Relaxed structures: SiN2

In SiN2, one Si atom in 16 was replaced by Co, Zn or Sn. All runs used one cell of 48 atoms, in which the atoms and the lattice relaxed.

Co substituting for Si in SiN2 (Pa-3), 1 in 16, spin-polarized, relaxed in HSE06:
{"group": "R-3", "cell": {"a": 12.517, "c": 7.669}, "sites": [["Co", "3a", 0, 0, 0], ["N", "6c", 0, 0, 0.4053], ["N", "18f", 0.0001, 0.5001, 0.5947], ["N", "18f", 0.0203, 0.3852, 0.1351], ["N", "18f", 0.0213, 0.8842, 0.1366], ["N", "18f", 0.0316, 0.8132, 0.4685], ["N", "18f", 0.0522, 0.1988, 0.1986], ["Si", "9e", 0, 0.5, 0], ["Si", "18f", 0, 0.7499, 0.9996], ["Si", "18f", 0.0831, 0.9166, 0.6665]]}

Co substituting for Si in SiN2 (Pa-3), 1 in 16, spin-polarized, relaxed in PBEsol:
{"group": "R-3", "cell": {"a": 12.571, "c": 7.703}, "sites": [["Co", "3a", 0, 0, 0], ["N", "6c", 0, 0, 0.4052], ["N", "18f", 0.0002, 0.5001, 0.5948], ["N", "18f", 0.0203, 0.3851, 0.135], ["N", "18f", 0.0213, 0.8847, 0.1363], ["N", "18f", 0.0316, 0.8132, 0.4687], ["N", "18f", 0.0523, 0.1988, 0.1987], ["Si", "9e", 0, 0.5, 0], ["Si", "18f", 0.0001, 0.7501, 0.9998], ["Si", "18f", 0.0832, 0.9168, 0.6668]]}

Co substituting for Si in SiN2 (Pa-3), 1 in 16, spin-polarized, relaxed in r2SCAN:
{"group": "R-3", "cell": {"a": 12.572, "c": 7.702}, "sites": [["Co", "3a", 0, 0, 0], ["N", "6c", 0, 0, 0.4043], ["N", "18f", 0.0001, 0.5001, 0.5956], ["N", "18f", 0.0197, 0.3848, 0.1348], ["N", "18f", 0.0208, 0.8838, 0.1365], ["N", "18f", 0.0319, 0.8138, 0.4684], ["N", "18f", 0.052, 0.1991, 0.1989], ["Si", "9e", 0, 0.5, 0], ["Si", "18f", 0.0001, 0.75, 0.9997], ["Si", "18f", 0.0832, 0.9167, 0.6666]]}

Co substituting for Si in SiN2 (Pa-3), 1 in 16, spin-polarized, relaxed in r2SCAN+rVV10:
{"group": "R-3", "cell": {"a": 12.558, "c": 7.694}, "sites": [["Co", "3a", 0, 0, 0], ["N", "6c", 0, 0, 0.4042], ["N", "18f", 0.0001, 0.5001, 0.5957], ["N", "18f", 0.0196, 0.3848, 0.1347], ["N", "18f", 0.0207, 0.8838, 0.1364], ["N", "18f", 0.0319, 0.8139, 0.4683], ["N", "18f", 0.052, 0.1991, 0.1989], ["Si", "9e", 0, 0.5, 0], ["Si", "18f", 0.0001, 0.75, 0.9997], ["Si", "18f", 0.0831, 0.9167, 0.6666]]}

Zn substituting for Si in SiN2 (Pa-3), 1 in 16, spin-polarized, relaxed in HSE06:
{"group": "R-3", "cell": {"a": 12.563, "c": 7.697}, "sites": [["N", "6c", 0, 0, 0.4052], ["N", "18f", 0.0002, 0.5001, 0.5947], ["N", "18f", 0.0211, 0.3853, 0.1348], ["N", "18f", 0.0216, 0.8788, 0.1423], ["N", "18f", 0.032, 0.8134, 0.4694], ["N", "18f", 0.0528, 0.1992, 0.1992], ["Si", "9e", 0, 0.5, 0], ["Si", "18f", 0, 0.2506, 0.9998], ["Si", "18f", 0.0831, 0.1667, 0.6659], ["Zn", "3a", 0, 0, 0]]}

Zn substituting for Si in SiN2 (Pa-3), 1 in 16, spin-polarized, relaxed in PBEsol (doubtful):
{"group": "R-3", "cell": {"a": 12.619, "c": 7.73}, "sites": [["N", "6c", 0, 0, 0.4052], ["N", "18f", 0.0002, 0.5, 0.5947], ["N", "18f", 0.0214, 0.8787, 0.1422], ["N", "18f", 0.0214, 0.3854, 0.1345], ["N", "18f", 0.0321, 0.8134, 0.4696], ["N", "18f", 0.0532, 0.1993, 0.1993], ["Si", "9e", 0, 0.5, 0], ["Si", "18f", 0.0001, 0.2503, 0.9994], ["Si", "18f", 0.0829, 0.1666, 0.6666], ["Zn", "3a", 0, 0, 0]]}

Zn substituting for Si in SiN2 (Pa-3), 1 in 16, spin-polarized, relaxed in r2SCAN:
{"group": "R-3", "cell": {"a": 12.614, "c": 7.729}, "sites": [["N", "6c", 0, 0, 0.4042], ["N", "18f", 0.0002, 0.5001, 0.5956], ["N", "18f", 0.0206, 0.385, 0.1344], ["N", "18f", 0.0209, 0.8785, 0.1419], ["N", "18f", 0.0324, 0.814, 0.4692], ["N", "18f", 0.0526, 0.1994, 0.1994], ["Si", "9e", 0, 0.5, 0], ["Si", "18f", 0.0001, 0.2505, 0.9997], ["Si", "18f", 0.083, 0.1667, 0.6661], ["Zn", "3a", 0, 0, 0]]}

Zn substituting for Si in SiN2 (Pa-3), 1 in 16, spin-polarized, relaxed in r2SCAN+rVV10:
{"group": "R-3", "cell": {"a": 12.599, "c": 7.72}, "sites": [["N", "6c", 0, 0, 0.4041], ["N", "18f", 0.0002, 0.5001, 0.5957], ["N", "18f", 0.0205, 0.385, 0.1344], ["N", "18f", 0.0208, 0.8786, 0.1418], ["N", "18f", 0.0324, 0.8141, 0.4691], ["N", "18f", 0.0525, 0.1994, 0.1994], ["Si", "9e", 0, 0.5, 0], ["Si", "18f", 0, 0.2505, 0.9997], ["Si", "18f", 0.083, 0.1667, 0.6661], ["Zn", "3a", 0, 0, 0]]}

Sn substituting for Si in SiN2 (Pa-3), 1 in 16, relaxed in HSE06:
{"group": "R-3", "cell": {"a": 12.634, "c": 7.721}, "sites": [["N", "6c", 0, 0, 0.405], ["N", "18f", 0.0004, 0.5002, 0.5946], ["N", "18f", 0.0206, 0.8746, 0.146], ["N", "18f", 0.0216, 0.3852, 0.1349], ["N", "18f", 0.0323, 0.8137, 0.47], ["N", "18f", 0.0532, 0.2004, 0.2002], ["Si", "9e", 0, 0.5, 0], ["Si", "18f", 0.0003, 0.2524, 0.9985], ["Si", "18f", 0.0832, 0.1682, 0.6641], ["Sn", "3a", 0, 0, 0]]}

Sn substituting for Si in SiN2 (Pa-3), 1 in 16, relaxed in PBEsol:
{"group": "R-3", "cell": {"a": 12.69, "c": 7.757}, "sites": [["N", "6c", 0, 0, 0.405], ["N", "18f", 0.0004, 0.5002, 0.5947], ["N", "18f", 0.0206, 0.8744, 0.1463], ["N", "18f", 0.0216, 0.3852, 0.135], ["N", "18f", 0.0323, 0.8137, 0.47], ["N", "18f", 0.0531, 0.2004, 0.2002], ["Si", "9e", 0, 0.5, 0], ["Si", "18f", 0.0003, 0.2523, 0.9986], ["Si", "18f", 0.0833, 0.1681, 0.6641], ["Sn", "3a", 0, 0, 0]]}

Sn substituting for Si in SiN2 (Pa-3), 1 in 16, relaxed in r2SCAN:
{"group": "R-3", "cell": {"a": 12.689, "c": 7.755}, "sites": [["N", "6c", 0, 0, 0.404], ["N", "18f", 0.0004, 0.5002, 0.5956], ["N", "18f", 0.0199, 0.8742, 0.1458], ["N", "18f", 0.021, 0.3849, 0.1346], ["N", "18f", 0.0326, 0.8143, 0.4698], ["N", "18f", 0.0529, 0.2007, 0.2005], ["Si", "9e", 0, 0.5, 0], ["Si", "18f", 0.0003, 0.2524, 0.9983], ["Si", "18f", 0.0832, 0.1682, 0.6641], ["Sn", "3a", 0, 0, 0]]}

Sn substituting for Si in SiN2 (Pa-3), 1 in 16, relaxed in r2SCAN+rVV10:
{"group": "R-3", "cell": {"a": 12.674, "c": 7.746}, "sites": [["N", "6c", 0, 0, 0.4039], ["N", "18f", 0.0004, 0.5002, 0.5957], ["N", "18f", 0.0198, 0.8741, 0.1458], ["N", "18f", 0.021, 0.3849, 0.1346], ["N", "18f", 0.0327, 0.8144, 0.4698], ["N", "18f", 0.0528, 0.2007, 0.2005], ["Si", "9e", 0, 0.5, 0], ["Si", "18f", 0.0003, 0.2523, 0.9984], ["Si", "18f", 0.0832, 0.1682, 0.6641], ["Sn", "3a", 0, 0, 0]]}
